Trigonal InB5N2Sb4 from first principles

InB5N2Sb4 was derived from InGa5As2Sb4 (P3m1; itself made from GaSb by substitution) by replacing Ga by B, then replacing As by N.

Method
The geometry is from r2SCAN (VASP, 520 eV cutoff) under symmetry constraints. Values from the machine-learned potential MACE-MPA-0 follow a separate relaxation.

Computing times, on virtual CPUs of a shared Intel Xeon server
Method | k-points | One run
r2SCAN (VASP) | 9×9×2 | 5 min on 1 CPU
MS2 (VASP) | 9×9×2 | 8.8 min on 1 CPU
MACE-MPA-0 | n/a | under 1 s on 1 CPU
One run is the wall time to compute the 12-atom cell from scratch, at fixed geometry with those k-points, plus any analysis of its bands, orbitals and charges, which differs between methods.

A machine-learned potential finds that this structure, once disturbed, distorts and gains at least 212 meV per atom. The density of states is a broadened average over interpolated bands, and can be 20% or more from the value at the Fermi level itself.

Structure
Trigonal, P3m1 (No. 156), with a = 3.586 Å, c = 17.400 Å
B 1a (0, 0, 0.9828), 1b (1/3, 2/3, 0.8674), 1c (2/3, 1/3, 0.6854), 1b (1/3, 2/3, 0.3420), 1c (2/3, 1/3, 0.1582)
N 1b (1/3, 2/3, 0.9546), 1b (1/3, 2/3, 0.4298)
In 1a (0, 0, 0.4749)
Sb 1c (2/3, 1/3, 0.8156), 1a (0, 0, 0.6391), 1c (2/3, 1/3, 0.2880), 1a (0, 0, 0.1122)

Properties
Formation energy (eV/atom): r2SCAN gives 0.441, MACE-MPA-0 gives 0.444
Volume per atom (Å³): r2SCAN gives 16.15, MACE-MPA-0 gives 16.65
Density of states within 0.4 eV of E_F (states/eV per atom): r2SCAN gives 0.12

It has no band gap in r2SCAN.

Stability
At 0 K, MACE-MPA-0 finds it unstable, with imaginary vibration at the zone centre (down to 359i cm⁻¹). In r2SCAN it is unstable against its elements.